Relaxed structures: In4PAsSb2

Biaxial strain was applied to In4PAsSb2 in the (001) plane. Positive strain is tensile. The atoms and the rest of the lattice relaxed, so that the only stress is the imposed one.

In4PAsSb2 (I-4), -1.5% biaxial strain in the (001) plane, relaxed in LDA (VASP):
{"group": "I-4", "cell": {"a": 6.11, "c": 12.543}, "sites": [["As", "2b", 0, 0, 0.5], ["In", "8g", 0.2215, 0.2559, 0.3729], ["P", "2c", 0, 0.5, 0.25], ["Sb", "2a", 0, 0, 0], ["Sb", "2d", 0, 0.5, 0.75]]}

In4PAsSb2 (I-4), -0.75% biaxial strain in the (001) plane, relaxed in LDA (VASP):
{"group": "I-4", "cell": {"a": 6.157, "c": 12.44}, "sites": [["As", "2b", 0, 0, 0.5], ["In", "8g", 0.2217, 0.2558, 0.3729], ["P", "2c", 0, 0.5, 0.25], ["Sb", "2a", 0, 0, 0], ["Sb", "2d", 0, 0.5, 0.75]]}

In4PAsSb2 (I-4), +0.75% biaxial strain in the (001) plane, relaxed in LDA (VASP):
{"group": "I-4", "cell": {"a": 6.25, "c": 12.226}, "sites": [["As", "2b", 0, 0, 0.5], ["In", "8g", 0.222, 0.2558, 0.3729], ["P", "2c", 0, 0.5, 0.25], ["Sb", "2a", 0, 0, 0], ["Sb", "2d", 0, 0.5, 0.75]]}

In4PAsSb2 (I-4), +1.5% biaxial strain in the (001) plane, relaxed in LDA (VASP):
{"group": "I-4", "cell": {"a": 6.297, "c": 12.119}, "sites": [["As", "2b", 0, 0, 0.5], ["In", "8g", 0.2222, 0.2558, 0.3729], ["P", "2c", 0, 0.5, 0.25], ["Sb", "2a", 0, 0, 0], ["Sb", "2d", 0, 0.5, 0.75]]}

In4PAsSb2 (I-4), +1.5% biaxial strain in the (001) plane, other dimensions held, relaxed in LDA (VASP):
{"group": "I-4", "cell": {"a": 6.297, "c": 12.332}, "sites": [["As", "2b", 0, 0, 0.5], ["In", "8g", 0.2222, 0.2558, 0.3729], ["P", "2c", 0, 0.5, 0.25], ["Sb", "2a", 0, 0, 0], ["Sb", "2d", 0, 0.5, 0.75]]}
